Crystal record: BeHg5Te6 (Cm)

The starting structure is that of HgTe (F-43m), with 1/6 of the Hg replaced by Be in one ordered arrangement.

How was it computed?
r2SCAN: meta-GGA DFT (our DFT code), gave the structure
HSE06: hybrid DFT (VASP), at the r2SCAN geometry
PBEsol: plane-wave DFT (our DFT code), relaxed for itself

Computing times, on virtual CPUs of a shared AMD EPYC server
Method | k-points | One run
r2SCAN (our DFT code) | 4×4×4 | 91 s on 2 CPUs
r2SCAN (VASP) | 4×4×4 | not given
PBEsol (our DFT code) | 4×4×4 | 1.9 min on 1 CPU
SCAN (VASP) | 4×4×4 | not given
SCAN+rVV10 (VASP) | 4×4×4 | not given
HSE06 (VASP) | 3×3×2 | not given
HSEsol (VASP) | 3×3×2 | not given
One run is the wall time to compute the 12-atom cell from scratch, at fixed geometry with those k-points, plus any analysis of its bands, orbitals and charges, which differs between methods.

Spin-orbit coupling is left out of the properties listed below, though the crystal holds Hg and Te.

Where are the atoms?
data_BeHg5Te6
_symmetry_space_group_name_H-M 'Cm'
_symmetry_Int_Tables_number 8
_cell_length_a 7.836
_cell_length_b 13.613
_cell_length_c 7.848
_cell_angle_alpha 90
_cell_angle_beta 109.31
_cell_angle_gamma 90
loop_
_atom_site_label
_atom_site_fract_x
_atom_site_fract_y
_atom_site_fract_z
Be1 0.4994 0 0.4966
Te1 0.16 0 0.3866
Te2 0.121 0.1716 0.8793
Te3 0.1142 0.3512 0.3849
Te4 0.6171 0 0.8333
Hg1 0.002 0 0.0019
Hg2 0.0019 0.1679 0.4978
Hg3 0.4987 0.155 0.0038

Be has 4 Te at 2.49 to 2.51 Å; Hg has 4 Te at 2.80 to 2.88 Å.

What does the calculation predict?
Property | Method and value
Band gap (eV) | r2SCAN gives 0.07, HSE06 gives 0.45, PBEsol gives 0.00
Formation energy (eV/atom) | r2SCAN gives −0.221, PBEsol gives −0.160
Volume per atom (Å³) | r2SCAN gives 32.92, PBEsol gives 32.00
Bulk modulus (GPa) | PBEsol gives 44
Shear modulus (GPa) | PBEsol gives 16
Debye temperature from elasticity (K) | PBEsol gives 152

The r2SCAN gap is so narrow that the bands may be crossed or inverted.

What is known of its stability?
At 0 K, PBEsol finds no imaginary vibration at the zone centre.